Trigonal PtNi4Si10 from first principles

PtNi4Si10 was built from CoNi4Si10 (R-3m; itself made from NiSi2 by substitution) by replacing Co by Pt.

How was it computed?
Structure relaxed by PBEsol in the program VASP. Relaxed separately: the machine-learned potential SevenNet-0.

Computing times, on virtual CPUs of a shared server
Method | k-points | One run
PBEsol (VASP) | 9×9×9 | 2.5 min on 12 CPUs
LAK (VASP) | 9×9×9 | 12 min on 16 CPUs
SevenNet-0 | n/a | under 1 s on 1 CPU
One run is the wall time to compute the 15-atom cell from scratch, at fixed geometry with those k-points, plus any analysis of its bands, orbitals and charges, which differs between methods.

The density of states is a broadened average over interpolated bands, and can be 20% or more from the value at the Fermi level itself. The properties listed below are for a state with no moment on Ni.

What does the calculation predict?
Property | Method and value
Formation energy (eV/atom) | PBEsol gives −0.445, SevenNet-0 gives −0.391
Volume per atom (Å³) | PBEsol gives 13.69, SevenNet-0 gives 13.87
Bulk modulus (GPa) | SevenNet-0 gives 153
Density of states within 0.4 eV of E_F (states/eV per atom) | PBEsol gives 0.29

It has no band gap in PBEsol, and the states at the Fermi level are mainly Ni d and Si s. The tight-binding model GFN1-xTB has no result, as it relaxes the crystal to another structure.

What is known of its stability?
At 0 K, SevenNet-0 finds no imaginary vibration in a supercell of 60 atoms.

Where are the atoms?
data_PtNi4Si10
_symmetry_space_group_name_H-M 'R-3m'
_symmetry_Int_Tables_number 166
_cell_length_a 3.873
_cell_length_b 3.873
_cell_length_c 47.424
_cell_angle_alpha 90
_cell_angle_beta 90
_cell_angle_gamma 120
loop_
_atom_site_label
_atom_site_fract_x
_atom_site_fract_y
_atom_site_fract_z
Si1 0 0 0.4518
Si2 0 0 0.248
Si3 0 0 0.0535
Si4 0 0 0.3539
Si5 0 0 0.1499
Pt1 0 0 0
Ni1 0 0 0.199
Ni2 0 0 0.4024